MgSn2Cl6 (C2/m)

MgSn2Cl6 was built from MgGe2I6 (C2/m) by replacing Ge by Sn, then replacing I by Cl.

r2SCAN+rVV10: meta-GGA DFT (VASP), gave the structure
HSE06: hybrid DFT (VASP), at the r2SCAN+rVV10 geometry
rev-vdW-DF2: plane-wave DFT (VASP), relaxed for itself
GLLB-SC: DFT with a model potential (GPAW), at the r2SCAN+rVV10 geometry

Computing times, on virtual CPUs of a shared Intel Xeon server
Method | k-points | One run
r2SCAN+rVV10 (VASP) | 7×4×7 | not given
rev-vdW-DF2 (VASP) | 7×4×7 | not given
GLLB-SC (GPAW) | 7×4×7 | 1.7 min on 8 CPUs
HSE06 (VASP) | 4×2×4 | not given
One run is the wall time to compute the 9-atom cell from scratch, at fixed geometry with those k-points, plus any analysis of its bands, orbitals and charges, which differs between methods. Semilocal runs correct the energies, forces and stresses of HSE06 (VASP) for a coarse k-mesh, and a single run's time leaves them out.

The HSE06 k-mesh is coarse, which can put its gap about 0.05 eV off.

The crystal is monoclinic (C2/m). Its primitive cell in extended XYZ format, in Å:
9
Lattice="0 3.8829 0 -1.2462 0 7.548 7.8973 -1.9415 1.1739" pbc="T T T"
Mg 0 0 0
Sn 4.165 0 6.259
Sn 2.486 1.941 2.463
Cl 1.149 0 7.803
Cl 5.502 1.941 0.919
Cl 1.646 0 4.155
Cl 5.005 1.941 4.567
Cl 6.744 0 7.02
Cl -0.093 1.941 1.702

Mg has 6 Cl at 2.41 to 2.58 Å; Sn has 7 Cl at 2.69 to 3.39 Å.

Property | r2SCAN+rVV10 | HSE06 | rev-vdW-DF2 | GLLB-SC
Band gap (eV) | 3.22 | 3.84 | 2.87 | 4.82
Formation energy (eV/atom) | −1.501 | n/a | −1.451 | n/a
Volume per atom (Å³) | 26.35 | n/a | 26.46 | n/a
Bulk modulus (GPa) | 19 | n/a | 20 | n/a
Harmonic-mean electron mass (m_e) | 0.616 | 0.605 | 0.615 | 0.701
Harmonic-mean hole mass (m_e) | 1.85 | 1.94 | 1.69 | n/a
Shear modulus (GPa) | 8 | n/a | 9 | n/a
Highest TO phonon at Γ (cm⁻¹) | n/a | n/a | 331 | n/a

In r2SCAN+rVV10 the gap is indirect; the valence edge is mainly Cl p and Sn s; the conduction edge is mainly Sn p and Cl p.

At 0 K, rev-vdW-DF2 finds no imaginary vibration at the zone centre.